Crystal record: BaMg2Pb3S6 (C2/m)

This crystal was modelled from CaPbS2 (R-3m) by replacing 33.3% of the Ca by Ba in an ordered pattern, then replacing Ca by Mg.

r2SCAN: meta-GGA DFT (our DFT code), gave the structure
HSE06: hybrid DFT (VASP), at the r2SCAN geometry
PBEsol: plane-wave DFT (our DFT code), relaxed for itself
r2SCAN+SOC: meta-GGA DFT (our DFT code), relaxed for itself

Computing times, on virtual CPUs of a shared AMD EPYC server
Method | k-points | One run
r2SCAN (our DFT code) | 4×4×4 | 68 s on 1 CPU
PBEsol (our DFT code) | 4×4×4 | 39 s on 1 CPU
MS0 (VASP) | 4×4×4 | not given
r2SCAN+SOC (our DFT code) | 4×4×4 | 63 s on 2 CPUs
HSE06 (VASP) | 3×3×2 | not given
RS-DDH (our DFT code) | 3×3×2 | 62 s on 1 CPU
One run is the wall time to compute the 12-atom cell from scratch, at fixed geometry with those k-points, plus any analysis of its bands, orbitals and charges, which differs between methods. One run of RS-DDH (our DFT code) leaves out the run for its permittivity.

The formation energy's elemental references include the S8 molecule.

Monoclinic, C2/m (No. 12), with a = 7.196 Å, b = 12.196 Å, c = 7.164 Å, β = 109.1°
S 4i (0.700, 0, 0.214), 8j (0.260, 0.1851, 0.234)
Ba 2a (0, 0, 0)
Mg 4g (0, 0.3394, 0)
Pb 4h (0, 0.1648, 1/2), 2d (0, 1/2, 1/2)

Ba has 6 S at 3.03 to 3.06 Å; Mg has 6 S at 2.61 to 2.79 Å; Pb has 6 S at 2.79 to 3.16 Å.

Property | r2SCAN | HSE06 | PBEsol | r2SCAN+SOC
Band gap (eV) | 1.48 | 1.78 | 1.01 | 1.22
Formation energy (eV/atom) | −1.227 | n/a | −1.060 | −1.164
Volume per atom (Å³) | 24.76 | n/a | 23.96 | 24.73
Bulk modulus (GPa) | n/a | n/a | 57 | n/a
Harmonic-mean electron mass (m_e) | 0.328 | n/a | 0.270 | n/a
Harmonic-mean hole mass (m_e) | 0.41 | n/a | 0.37 | n/a

In r2SCAN the gap is direct; the valence edge is mainly S p.

At 0 K, r2SCAN finds it unstable, with imaginary vibration at the zone centre (down to 51i cm⁻¹), though PBEsol finds no imaginary vibration at the zone centre.